Relaxed structures: Ti5NbCo4

Films of Ti5NbCo4 with (110) faces were cut to different thicknesses. Each has the bulk's composition, and bare surfaces. Indices refer to the conventional cell of the ordered crystal (P4/mmm). The in-plane lattice was held at the bulk's, and all atoms relaxed.

The (110) surface of Ti5NbCo4 (P4/mmm), 4.2 Å film, spin-polarized, relaxed in r2SCAN (doubtful):
20
Lattice="15.9395 0 0 0 4.2211 0 0 0 15.0867" pbc="T T F"
Ti 0 2.111 6.456
Ti 2.952 2.111 6.456
Ti 5.887 2.111 6.465
Ti 10.053 2.111 6.465
Ti 12.988 2.111 6.456
Co 1.495 0 6.739
Co 4.512 0 6.741
Nb 7.97 0 6.72
Co 11.428 0 6.741
Co 14.445 0 6.739
Co 1.495 2.111 8.348
Co 4.512 2.111 8.346
Co 11.428 2.111 8.346
Co 14.445 2.111 8.348
Nb 7.97 2.111 8.367
Ti 0 0 8.631
Ti 2.952 0 8.631
Ti 5.887 0 8.622
Ti 10.053 0 8.622
Ti 12.988 0 8.631

The (110) surface of Ti5NbCo4 (P4/mmm), 4.2 Å film, spin-polarized, relaxed in PBEsol:
20
Lattice="15.4964 0 0 0 4.1811 0 0 0 15.0867" pbc="T T F"
Ti 5.748 2.091 6.443
Ti 9.748 2.091 6.443
Ti 0 2.091 6.473
Ti 2.894 2.091 6.466
Ti 12.603 2.091 6.466
Nb 7.748 0 6.731
Co 1.464 0 6.763
Co 4.408 0 6.764
Co 11.088 0 6.764
Co 14.032 0 6.763
Co 1.464 2.091 8.323
Co 4.408 2.091 8.323
Co 11.088 2.091 8.323
Co 14.032 2.091 8.323
Nb 7.748 2.091 8.356
Ti 0 0 8.614
Ti 2.894 0 8.621
Ti 5.748 0 8.643
Ti 9.748 0 8.643
Ti 12.603 0 8.621

The (110) surface of Ti5NbCo4 (P4/mmm), 6.3 Å film, spin-polarized, relaxed in r2SCAN (doubtful):
30
Lattice="15.9395 0 0 0 4.2211 0 0 0 17.1733" pbc="T T F"
Ti 0 2.111 6.408
Ti 2.942 2.111 6.407
Ti 12.998 2.111 6.407
Ti 5.869 2.111 6.471
Ti 10.071 2.111 6.471
Co 1.491 0 6.678
Co 4.479 0 6.669
Co 11.461 0 6.669
Co 14.448 0 6.678
Nb 7.97 0 6.778
Ti 0 0 8.587
Ti 2.953 0 8.587
Ti 5.901 0 8.587
Ti 10.039 0 8.587
Ti 12.986 0 8.587
Co 1.49 2.111 8.587
Co 4.456 2.111 8.587
Nb 7.97 2.111 8.587
Co 11.484 2.111 8.587
Co 14.449 2.111 8.587
Nb 7.97 0 10.395
Co 1.491 0 10.495
Co 4.479 0 10.505
Co 11.461 0 10.505
Co 14.448 0 10.495
Ti 5.869 2.111 10.702
Ti 10.071 2.111 10.702
Ti 0 2.111 10.765
Ti 2.942 2.111 10.767
Ti 12.998 2.111 10.767

The (110) surface of Ti5NbCo4 (P4/mmm), 6.3 Å film, spin-polarized, relaxed in PBEsol:
30
Lattice="15.4964 0 0 0 4.1811 0 0 0 17.1733" pbc="T T F"
Ti 0 2.091 6.446
Ti 2.863 2.091 6.423
Ti 12.634 2.091 6.423
Ti 5.7 2.091 6.483
Ti 9.796 2.091 6.483
Co 1.446 0 6.709
Co 4.347 0 6.708
Co 11.149 0 6.708
Co 14.05 0 6.709
Nb 7.748 0 6.764
Ti 0 0 8.587
Ti 2.868 0 8.587
Ti 5.738 0 8.587
Ti 9.759 0 8.587
Ti 12.629 0 8.587
Co 1.449 2.091 8.587
Co 4.312 2.091 8.587
Nb 7.748 2.091 8.587
Co 11.185 2.091 8.587
Co 14.047 2.091 8.587
Nb 7.748 0 10.409
Co 1.446 0 10.464
Co 4.347 0 10.465
Co 11.149 0 10.465
Co 14.05 0 10.464
Ti 0 2.091 10.728
Ti 5.7 2.091 10.69
Ti 9.796 2.091 10.69
Ti 2.863 2.091 10.751
Ti 12.634 2.091 10.751

The (110) surface of Ti5NbCo4 (P4/mmm), 8.3 Å film, spin-polarized, relaxed in r2SCAN (doubtful):
40
Lattice="15.9395 0 0 0 4.2211 0 0 0 19.26" pbc="T T F"
Ti 0 2.111 6.396
Ti 2.963 2.111 6.391
Ti 12.977 2.111 6.391
Ti 5.913 2.111 6.499
Ti 10.027 2.111 6.499
Co 1.492 0 6.679
Co 4.495 0 6.675
Nb 7.97 0 6.731
Co 11.444 0 6.675
Co 14.447 0 6.679
Co 1.484 2.111 8.531
Co 4.442 2.111 8.531
Co 11.498 2.111 8.531
Co 14.456 2.111 8.531
Ti 0 0 8.559
Ti 2.96 0 8.555
Ti 5.927 0 8.584
Ti 10.013 0 8.584
Ti 12.979 0 8.555
Nb 7.97 2.111 8.624
Nb 7.97 0 10.636
Co 1.484 0 10.729
Co 4.442 0 10.729
Co 11.498 0 10.729
Co 14.456 0 10.729
Ti 0 2.111 10.701
Ti 2.96 2.111 10.705
Ti 5.927 2.111 10.675
Ti 10.013 2.111 10.675
Ti 12.979 2.111 10.705
Nb 7.97 2.111 12.529
Co 1.492 2.111 12.581
Co 4.495 2.111 12.585
Co 11.444 2.111 12.585
Co 14.447 2.111 12.581
Ti 5.913 0 12.761
Ti 10.027 0 12.761
Ti 0 0 12.864
Ti 2.963 0 12.869
Ti 12.977 0 12.869

The (110) surface of Ti5NbCo4 (P4/mmm), 8.3 Å film, spin-polarized, relaxed in PBEsol:
40
Lattice="15.4964 0 0 0 4.1811 0 0 0 19.26" pbc="T T F"
Ti 0 2.091 6.44
Ti 2.876 2.091 6.425
Ti 12.62 2.091 6.425
Ti 5.739 2.091 6.509
Ti 9.757 2.091 6.509
Co 1.45 0 6.735
Co 4.363 0 6.728
Nb 7.748 0 6.691
Co 11.133 0 6.728
Co 14.047 0 6.735
Co 1.448 2.091 8.544
Co 4.316 2.091 8.52
Co 11.181 2.091 8.52
Co 14.049 2.091 8.544
Ti 0 0 8.585
Ti 2.893 0 8.578
Ti 5.789 0 8.592
Ti 9.708 0 8.592
Ti 12.604 0 8.578
Nb 7.748 2.091 8.574
Co 1.448 0 10.716
Co 4.316 0 10.74
Nb 7.748 0 10.686
Co 11.181 0 10.74
Co 14.049 0 10.716
Ti 0 2.091 10.675
Ti 2.893 2.091 10.682
Ti 5.789 2.091 10.668
Ti 9.708 2.091 10.668
Ti 12.604 2.091 10.682
Co 1.45 2.091 12.525
Co 4.363 2.091 12.532
Co 11.133 2.091 12.532
Co 14.047 2.091 12.525
Nb 7.748 2.091 12.569
Ti 0 0 12.82
Ti 2.876 0 12.835
Ti 5.739 0 12.751
Ti 9.757 0 12.751
Ti 12.62 0 12.835
